Relaxed structures: TiTa3V8

One point defect at a time was put into TiTa3V8: V vacancy (site 1 of 4); V vacancy (site 2 of 4). The perfect cell has 36 atoms. Its lattice was held, and the atoms relaxed.

TiTa3V8 (P3m1), relaxed in r2SCAN+SOC:
{"group": "P3m1", "cell": {"a": 5.053, "c": 8.04}, "sites": [["Ta", "1a", 0, 0, 0.6251], ["Ta", "1b", "1/3", "2/3", 0.1248], ["Ta", "1b", "1/3", "2/3", 0.5], ["Ti", "1a", 0, 0, 0.0001], ["V", "1c", "2/3", "1/3", 0.062], ["V", "1c", "2/3", "1/3", 0.5627], ["V", "3d", 0.0076, 0.5038, 0.813], ["V", "3d", 0.3259, 0.163, 0.3122]]}

A neutral V vacancy (site 1 of 4) in TiTa3V8 (P3m1), 36-atom cell, relaxed in r2SCAN:
{"group": "P31m", "cell": {"a": 8.756, "c": 8.044}, "sites": [["Ta", "3c", 0, 0.3295, 0.1255], ["Ta", "3c", 0, 0.3434, 0.4997], ["Ta", "3c", 0, 0.6567, 0.6254], ["Ti", "3c", 0, 0.6695, 0.0011], ["V", "1a", 0, 0, 0.0609], ["V", "2b", "1/3", "2/3", 0.0625], ["V", "2b", "1/3", "2/3", 0.5637], ["V", "3c", 0, 0.1617, 0.7848], ["V", "3c", 0, 0.8379, 0.3359], ["V", "6d", 0.161, 0.4922, 0.8154], ["V", "6d", 0.162, 0.6689, 0.3109]]}

A neutral V vacancy (site 1 of 4) in TiTa3V8 (P3m1), 36-atom cell, relaxed in PBEsol:
{"group": "P31m", "cell": {"a": 8.681, "c": 8.006}, "sites": [["Ta", "3c", 0, 0.3296, 0.8748], ["Ta", "3c", 0, 0.3429, 0.5005], ["Ta", "3c", 0, 0.6573, 0.3743], ["Ti", "3c", 0, 0.6698, 0.9991], ["V", "1a", 0, 0, 0.9384], ["V", "2b", "1/3", "2/3", 0.4368], ["V", "2b", "1/3", "2/3", 0.9379], ["V", "3c", 0, 0.1618, 0.2132], ["V", "3c", 0, 0.8378, 0.664], ["V", "6d", 0.1613, 0.4924, 0.185], ["V", "6d", 0.1621, 0.6691, 0.6894]]}

A neutral V vacancy (site 1 of 4) in TiTa3V8 (P3m1), 36-atom cell, relaxed in r2SCAN+SOC:
{"group": "P31m", "cell": {"a": 8.752, "c": 8.04}, "sites": [["Ta", "3c", 0, 0.3296, 0.1254], ["Ta", "3c", 0, 0.3433, 0.4996], ["Ta", "3c", 0, 0.6568, 0.6255], ["Ti", "3c", 0, 0.6696, 0.0011], ["V", "1a", 0, 0, 0.0611], ["V", "2b", "1/3", "2/3", 0.0624], ["V", "2b", "1/3", "2/3", 0.5635], ["V", "3c", 0, 0.1617, 0.7849], ["V", "3c", 0, 0.8379, 0.3362], ["V", "6d", 0.161, 0.4922, 0.8153], ["V", "6d", 0.162, 0.6689, 0.3109]]}

A neutral V vacancy (site 2 of 4) in TiTa3V8 (P3m1), 36-atom cell, relaxed in r2SCAN:
{"group": "P31m", "cell": {"a": 8.756, "c": 8.044}, "sites": [["Ta", "3c", 0, 0.3294, 0.5], ["Ta", "3c", 0, 0.3434, 0.1249], ["Ta", "3c", 0, 0.6695, 0.625], ["Ti", "3c", 0, 0.6552, 0.0002], ["V", "1a", 0, 0, 0.5646], ["V", "2b", "1/3", "2/3", 0.0615], ["V", "2b", "1/3", "2/3", 0.5627], ["V", "3c", 0, 0.162, 0.8352], ["V", "3c", 0, 0.8373, 0.2916], ["V", "6d", 0.1613, 0.6678, 0.3132], ["V", "6d", 0.1615, 0.492, 0.811]]}

A neutral V vacancy (site 2 of 4) in TiTa3V8 (P3m1), 36-atom cell, relaxed in PBEsol:
{"group": "P31m", "cell": {"a": 8.681, "c": 8.006}, "sites": [["Ta", "3c", 0, 0.3295, 0.4999], ["Ta", "3c", 0, 0.343, 0.875], ["Ta", "3c", 0, 0.6698, 0.3749], ["Ti", "3c", 0, 0.6558, 0], ["V", "1a", 0, 0, 0.4357], ["V", "2b", "1/3", "2/3", 0.4373], ["V", "2b", "1/3", "2/3", 0.9384], ["V", "3c", 0, 0.1619, 0.1642], ["V", "3c", 0, 0.8374, 0.7094], ["V", "6d", 0.1614, 0.6679, 0.687], ["V", "6d", 0.1616, 0.4923, 0.1886]]}

A neutral V vacancy (site 2 of 4) in TiTa3V8 (P3m1), 36-atom cell, relaxed in r2SCAN+SOC:
{"group": "P31m", "cell": {"a": 8.752, "c": 8.04}, "sites": [["Ta", "3c", 0, 0.3294, 0.5], ["Ta", "3c", 0, 0.3434, 0.1249], ["Ta", "3c", 0, 0.6696, 0.6251], ["Ti", "3c", 0, 0.6555, 0.0004], ["V", "1a", 0, 0, 0.5642], ["V", "2b", "1/3", "2/3", 0.0616], ["V", "2b", "1/3", "2/3", 0.5625], ["V", "3c", 0, 0.1621, 0.8351], ["V", "3c", 0, 0.8373, 0.2915], ["V", "6d", 0.1613, 0.6679, 0.3132], ["V", "6d", 0.1615, 0.4921, 0.8111]]}
